Relaxed structures: YTaO4

Biaxial strain was applied to YTaO4 in the (001) plane. Positive strain is tensile. Indices refer to the conventional cell of the ordered crystal (P2/c). The atoms and the rest of the lattice relaxed, so that the only stress is the imposed one.

YTaO4 (P2/c), -0.75% biaxial strain in the (001) plane, relaxed in PBEsol (VASP):
{"group": "P2/c", "cell": {"a": 5.066, "b": 5.382, "c": 5.313, "beta": 96.6}, "sites": [["O", "4g", 0.2504, 0.0775, 0.5975], ["O", "4g", 0.2648, 0.4408, 0.9882], ["Ta", "2f", 0.5, 0.304, 0.75], ["Y", "2e", 0, 0.2349, 0.25]]}

YTaO4 (P2/c), -1.5% biaxial strain in the (001) plane, relaxed in PBEsol (VASP):
{"group": "P2/c", "cell": {"a": 5.028, "b": 5.341, "c": 5.339, "beta": 96.45}, "sites": [["O", "4g", 0.2511, 0.0747, 0.5958], ["O", "4g", 0.2631, 0.4422, 0.9852], ["Ta", "2f", 0.5, 0.3027, 0.75], ["Y", "2e", 0, 0.2355, 0.25]]}

YTaO4 (P2/c), -2.25% biaxial strain in the (001) plane, relaxed in PBEsol (VASP):
{"group": "P2/c", "cell": {"a": 4.99, "b": 5.3, "c": 5.365, "beta": 96.24}, "sites": [["O", "4g", 0.252, 0.0718, 0.5938], ["O", "4g", 0.2614, 0.4436, 0.982], ["Ta", "2f", 0.5, 0.3009, 0.75], ["Y", "2e", 0, 0.2361, 0.25]]}

YTaO4 (P2/c), -2.25% biaxial strain in the (001) plane, other dimensions held, relaxed in PBEsol (VASP):
{"group": "P2/c", "cell": {"a": 4.99, "b": 5.3, "c": 5.285, "beta": 96.58}, "sites": [["O", "4g", 0.2522, 0.0704, 0.5926], ["O", "4g", 0.2616, 0.4434, 0.9839], ["Ta", "2f", 0.5, 0.3006, 0.75], ["Y", "2e", 0, 0.2365, 0.25]]}
